Relaxed structures: MgTiCu2

Films of MgTiCu2 with (110) faces were cut to different thicknesses. Each has the bulk's composition, and bare surfaces. The in-plane lattice was held at the bulk's, and all atoms relaxed.

The (110) surface of MgTiCu2 (P4/mmm), 4.4 Å film, spin-polarized, relaxed in PBE (Quantum ESPRESSO):
8
Lattice="6.3183 0 0 0 4.3857 0 0 0 15.1951" pbc="T T F"
Mg 3.159 0 6.294
Ti 0 0 6.536
Cu 1.477 2.193 6.707
Cu 4.841 2.193 6.707
Cu 1.477 0 8.488
Cu 4.841 0 8.488
Ti 0 2.193 8.659
Mg 3.159 2.193 8.901

The (110) surface of MgTiCu2 (P4/mmm), 6.6 Å film, spin-polarized, relaxed in PBE (Quantum ESPRESSO):
12
Lattice="6.3183 0 0 0 4.3857 0 0 0 17.3903" pbc="T T F"
Mg 3.159 0 6.332
Ti 0 0 6.591
Cu 1.452 2.193 6.627
Cu 4.867 2.193 6.627
Cu 1.488 0 8.695
Cu 4.83 0 8.695
Ti 0 2.193 8.695
Mg 3.159 2.193 8.695
Ti 0 0 10.8
Cu 1.452 2.193 10.763
Cu 4.867 2.193 10.763
Mg 3.159 0 11.058

The (110) surface of MgTiCu2 (P4/mmm), 8.8 Å film, spin-polarized, relaxed in PBE (Quantum ESPRESSO):
16
Lattice="6.3183 0 0 0 4.3857 0 0 0 19.5854" pbc="T T F"
Mg 3.159 0 6.317
Ti 0 0 6.498
Cu 1.413 2.193 6.674
Cu 4.905 2.193 6.674
Cu 1.458 0 8.543
Cu 4.86 0 8.543
Ti 0 2.193 8.749
Mg 3.159 2.193 8.738
Ti 0 0 10.837
Mg 3.159 0 10.847
Cu 1.458 2.193 11.042
Cu 4.86 2.193 11.042
Cu 1.413 0 12.911
Cu 4.905 0 12.911
Ti 0 2.193 13.088
Mg 3.159 2.193 13.269
